Relaxed structures: PbSiGe2

The amount of Ga in PbSiGe2 was varied, by putting it in place of one Pb atom in cells of 32 and 16 atoms. In each cell the atoms and the lattice relaxed.

Ga substituting for Pb in PbSiGe2 (P-4m2), 12.5% Ga, relaxed in PBE (GPAW):
{"group": "I-42m", "cell": {"a": 11.806, "c": 12.155}, "sites": [["Ga", "2a", 0, 0, 0], ["Ge", "8i", 0.1147, 0.1147, 0.1322], ["Ge", "8i", 0.1258, 0.1258, 0.6415], ["Ge", "16j", 0.1255, 0.3731, 0.3581], ["Pb", "2b", 0, 0, 0.5], ["Pb", "4c", 0, 0.5, 0], ["Pb", "8i", 0.247, 0.247, 0.0024], ["Si", "16j", 0.0008, 0.2476, 0.2471]]}

Ga substituting for Pb in PbSiGe2 (P-4m2), 25% Ga, relaxed in PBE (GPAW):
{"group": "I-4m2", "cell": {"a": 8.26, "c": 12.164}, "sites": [["Ga", "2a", 0, 0, 0], ["Ge", "8i", 0, 0.231, 0.8649], ["Ge", "8i", 0, 0.2551, 0.3585], ["Pb", "2b", 0, 0, 0.5], ["Pb", "4f", 0, 0.5, 0.5073], ["Si", "8h", 0.2483, 0.2517, 0.75]]}
